Trigonal HfW2C2 from first principles

HfW2C2 was built from HfTi2C2 (R-3m) by replacing Ti by W.

The geometry is from r2SCAN (our DFT code, 500 eV cutoff) under symmetry constraints. Values from PBEsol (our DFT code) follow a separate relaxation.

Computing times, on virtual CPUs of a shared AMD EPYC server
Method | k-points | One run
r2SCAN (our DFT code) | 13×13×13 | 46 s on 1 CPU
PBEsol (our DFT code) | 13×13×13 | 49 s on 1 CPU
LAK (VASP) | 13×13×13 | not given
r2SCAN-L (VASP) | 13×13×13 | not given
HSE06 (our DFT code) | 11×11×11 | 50 s on 8 CPUs
RPA@r2SCAN (VASP) | n/a | not given
One run is the wall time to compute the 5-atom cell from scratch, at fixed geometry with those k-points, plus any analysis of its bands, orbitals and charges, which differs between methods. The RPA's time for a cell covers about twenty starts of its program, on the primitive cell and several k-meshes, which count as one run.

The formation energy's elemental references include diamond-cubic C. The plasma energy is the unscreened one, from the bands' slopes on the Fermi surface, which was sampled on a fine grid of its own, and not on the k-mesh. It is not the plasmon's energy, which is shifted by transitions between bands. Among metals that have been measured, Drude fits to optical data mostly come within 10% of such values for simple and noble metals. They are up to about 40% lower for transition metals and their compounds, and lower still for strongly correlated ones. The mean over directions is a root mean square. Spin-orbit coupling can matter with Hf and W: in tests on metals with 5d elements, it lowered the plasma energy by 5% typically and 17% at most. The resistivity is only the part that phonons cause in a perfect, ordered crystal, by the Boltzmann equation with harmonic phonons and no thermal expansion. In tests, half of 74 compounds measured 1.1 to 2 times r2SCAN's value, or 1.2 to 2.1 times PBEsol's, in part from their defects. A quarter measured more, carbides often several times as much, and a few about a third less than was computed. Spin-orbit coupling is left out, and can matter with Hf or W: in tests with Ta, W, Re, Ir and Pt, leaving it out put the resistivity 4 to 36% low. The mean over directions is the inverse of the mean conductivity, and is near a polycrystal's value.

data_HfW2C2
_symmetry_space_group_name_H-M 'R-3m'
_symmetry_Int_Tables_number 166
_cell_length_a 3.094
_cell_length_b 3.094
_cell_length_c 22.314
_cell_angle_alpha 90
_cell_angle_beta 90
_cell_angle_gamma 120
loop_
_atom_site_label
_atom_site_fract_x
_atom_site_fract_y
_atom_site_fract_z
C1 0 0 0.3971
W1 0 0 0.2175
Hf1 0 0 0

Formation energy (eV/atom): r2SCAN gives −0.452, PBEsol gives −0.440
Volume per atom (Å³): r2SCAN gives 12.33, PBEsol gives 12.15
Resistivity from phonons at 300 K (mean over directions), in μΩ cm: r2SCAN gives 20.4, PBEsol gives 16.7
Drude plasma energy (mean over directions), in eV: r2SCAN gives 6.17, PBEsol gives 6.22

It has no band gap in r2SCAN, and the states at the Fermi level are mainly W d. It has none in HSE06 either.

At 0 K, r2SCAN finds no imaginary vibration in a supercell of 625 atoms. The RPA's numerical error is about 5 meV per atom in a crystal with a clear gap and 15 in one without, or at times three times that, so it doesn't resolve smaller differences. In RPA@r2SCAN (VASP), at the r2SCAN geometry, this crystal's formation energy from the elements is −0.421 eV/atom.